Relaxed structures: GaN

In GaN, one Ga atom in 24 was replaced by Al or Fe. All runs used one cell of 48 atoms, in which the atoms and the lattice relaxed.

Al substituting for Ga in GaN (P63mc), 1 in 24, relaxed in r2SCAN:
{"group": "R3", "cell": {"a": 11.015, "c": 15.529}, "sites": [["Al", "3a", 0, 0, 0.0005], ["Ga", "3a", 0, 0, 0.3336], ["Ga", "3a", 0, 0, 0.6669], ["Ga", "9b", 0, 0.8332, 0.5003], ["Ga", "9b", 0.0001, 0.3334, 0.167], ["Ga", "9b", 0.0009, 0.5005, 0.6668], ["Ga", "9b", 0.166, 0.166, 0.8342], ["Ga", "9b", 0.1663, 0.1663, 0.1664], ["Ga", "9b", 0.1665, 0.8332, 0.3336], ["Ga", "9b", 0.1671, 0.8329, 0.6672], ["N", "3a", 0, 0, 0.2082], ["N", "3a", 0, 0, 0.5413], ["N", "3a", 0, 0, 0.878], ["N", "9b", 0, 0.5, 0.2082], ["N", "9b", 0.0001, 0.8375, 0.0402], ["N", "9b", 0.0001, 0.3332, 0.3747], ["N", "9b", 0.0002, 0.5003, 0.8745], ["N", "9b", 0.0004, 0.8334, 0.7084], ["N", "9b", 0.1665, 0.6671, 0.0413], ["N", "9b", 0.1667, 0.8331, 0.8744]]}

Al substituting for Ga in GaN (P63mc), 1 in 24, relaxed in PBEsol:
{"group": "R3", "cell": {"a": 11.014, "c": 15.535}, "sites": [["Al", "3a", 0, 0, 0.0006], ["Ga", "3a", 0, 0, 0.3336], ["Ga", "3a", 0, 0, 0.6669], ["Ga", "9b", 0, 0.8332, 0.5002], ["Ga", "9b", 0.0001, 0.3334, 0.1669], ["Ga", "9b", 0.0008, 0.5005, 0.6668], ["Ga", "9b", 0.166, 0.166, 0.8342], ["Ga", "9b", 0.1664, 0.1664, 0.1663], ["Ga", "9b", 0.1665, 0.8332, 0.3336], ["Ga", "9b", 0.167, 0.8329, 0.6672], ["N", "3a", 0, 0, 0.2081], ["N", "3a", 0, 0, 0.5413], ["N", "3a", 0, 0, 0.8779], ["N", "9b", 0, 0.5, 0.2082], ["N", "9b", 0.0001, 0.8372, 0.0403], ["N", "9b", 0.0001, 0.3332, 0.3747], ["N", "9b", 0.0002, 0.5003, 0.8746], ["N", "9b", 0.0003, 0.8334, 0.7084], ["N", "9b", 0.1666, 0.6671, 0.0413], ["N", "9b", 0.1667, 0.8331, 0.8744]]}

Al substituting for Ga in GaN (P63mc), 1 in 24, relaxed in r2SCAN+rVV10:
{"group": "R3", "cell": {"a": 10.991, "c": 15.499}, "sites": [["Al", "3a", 0, 0, 0.0005], ["Ga", "3a", 0, 0, 0.3336], ["Ga", "3a", 0, 0, 0.6669], ["Ga", "9b", 0, 0.8332, 0.5003], ["Ga", "9b", 0.0001, 0.3335, 0.1669], ["Ga", "9b", 0.0009, 0.5005, 0.6668], ["Ga", "9b", 0.166, 0.166, 0.8342], ["Ga", "9b", 0.1663, 0.1663, 0.1663], ["Ga", "9b", 0.1665, 0.8332, 0.3336], ["Ga", "9b", 0.167, 0.8328, 0.6672], ["N", "3a", 0, 0, 0.2082], ["N", "3a", 0, 0, 0.5413], ["N", "3a", 0, 0, 0.878], ["N", "9b", 0, 0.5, 0.2082], ["N", "9b", 0.0001, 0.8374, 0.0402], ["N", "9b", 0.0001, 0.3332, 0.3747], ["N", "9b", 0.0002, 0.5003, 0.8745], ["N", "9b", 0.0004, 0.8334, 0.7084], ["N", "9b", 0.1665, 0.6671, 0.0413], ["N", "9b", 0.1667, 0.8331, 0.8744]]}

Fe substituting for Ga in GaN (P63mc), 1 in 24, spin-polarized, relaxed in r2SCAN:
{"group": "R3", "cell": {"a": 11.034, "c": 15.556}, "sites": [["Fe", "3a", 0, 0, 0.0004], ["Ga", "3a", 0, 0, 0.3336], ["Ga", "3a", 0, 0, 0.667], ["Ga", "9b", 0, 0.5, 0.0003], ["Ga", "9b", 0, 0.8331, 0.8335], ["Ga", "9b", 0.0001, 0.8331, 0.1671], ["Ga", "9b", 0.0001, 0.3334, 0.5003], ["Ga", "9b", 0.0003, 0.5001, 0.3335], ["Ga", "9b", 0.1666, 0.1665, 0.5003], ["Ga", "9b", 0.1667, 0.3337, 0.0003], ["N", "3a", 0, 0, 0.208], ["N", "3a", 0, 0, 0.5414], ["N", "3a", 0, 0, 0.8739], ["N", "9b", 0, 0.8315, 0.0418], ["N", "9b", 0, 0.3333, 0.7081], ["N", "9b", 0, 0.5, 0.5414], ["N", "9b", 0.0001, 0.5001, 0.208], ["N", "9b", 0.0002, 0.8337, 0.3747], ["N", "9b", 0.1666, 0.3334, 0.2081], ["N", "9b", 0.1667, 0.1665, 0.7079]]}

Fe substituting for Ga in GaN (P63mc), 1 in 24, spin-polarized, relaxed in PBEsol:
{"group": "R3", "cell": {"a": 11.028, "c": 15.559}, "sites": [["Fe", "3a", 0, 0, 0.8334], ["Ga", "3a", 0, 0, 0.167], ["Ga", "3a", 0, 0, 0.5004], ["Ga", "9b", 0.0001, 0.8334, 0.0003], ["Ga", "9b", 0.0001, 0.5001, 0.8336], ["Ga", "9b", 0.0001, 0.8331, 0.6669], ["Ga", "9b", 0.0001, 0.3334, 0.3336], ["Ga", "9b", 0.1665, 0.3334, 0.8336], ["Ga", "9b", 0.1665, 0.3334, 0.5002], ["Ga", "9b", 0.1667, 0.1666, 0.3336], ["N", "3a", 0, 0, 0.0415], ["N", "3a", 0, 0, 0.3748], ["N", "3a", 0, 0, 0.7078], ["N", "9b", 0, 0.4999, 0.7081], ["N", "9b", 0, 0.8326, 0.8749], ["N", "9b", 0, 0.8335, 0.2081], ["N", "9b", 0, 0.5001, 0.0414], ["N", "9b", 0.0001, 0.3334, 0.2081], ["N", "9b", 0.1666, 0.3334, 0.7081], ["N", "9b", 0.1667, 0.1666, 0.5413]]}

Fe substituting for Ga in GaN (P63mc), 1 in 24, spin-polarized, relaxed in r2SCAN+rVV10:
{"group": "R3", "cell": {"a": 11.01, "c": 15.525}, "sites": [["Fe", "3a", 0, 0, 0.8337], ["Ga", "3a", 0, 0, 0.1669], ["Ga", "3a", 0, 0, 0.5004], ["Ga", "9b", 0, 0.5001, 0.8337], ["Ga", "9b", 0, 0.8331, 0.6668], ["Ga", "9b", 0.0001, 0.8332, 0.0005], ["Ga", "9b", 0.0001, 0.3334, 0.3336], ["Ga", "9b", 0.0003, 0.5001, 0.1668], ["Ga", "9b", 0.1666, 0.1665, 0.3336], ["Ga", "9b", 0.1667, 0.3337, 0.8336], ["N", "3a", 0, 0, 0.0413], ["N", "3a", 0, 0, 0.3747], ["N", "3a", 0, 0, 0.7072], ["N", "9b", 0, 0.3333, 0.5414], ["N", "9b", 0, 0.8316, 0.8751], ["N", "9b", 0, 0.4999, 0.3748], ["N", "9b", 0.0001, 0.5001, 0.0413], ["N", "9b", 0.0002, 0.8337, 0.208], ["N", "9b", 0.1666, 0.3334, 0.0414], ["N", "9b", 0.1667, 0.1665, 0.5412]]}
